Relaxed structures: WMoSe4

One point defect at a time was put into WMoSe4: Se vacancy (next to 3 W); W-on-Mo antisite. The perfect cell has 24 atoms. Its lattice was held, and the atoms relaxed.

A neutral Se vacancy (next to 3 W) in WMoSe4 (P-6m2), 24-atom cell, relaxed in PBE+D3(BJ) (GPAW):
{"group": "P3m1", "cell": {"a": 6.553, "c": 12.739}, "sites": [["Mo", "1a", 0, 0, 0.0003], ["Mo", "3d", 0.0001, 0.5, 0.001], ["Se", "1a", 0, 0, 0.6369], ["Se", "1c", "2/3", "1/3", 0.1323], ["Se", "1c", "2/3", "1/3", 0.8695], ["Se", "3d", 0.0063, 0.5031, 0.6287], ["Se", "3d", 0.1661, 0.3322, 0.1322], ["Se", "3d", 0.167, 0.334, 0.8694], ["Se", "3d", 0.5002, 0.0005, 0.3676], ["W", "1c", "2/3", "1/3", 0.4986], ["W", "3d", 0.1582, 0.3165, 0.4992]]}
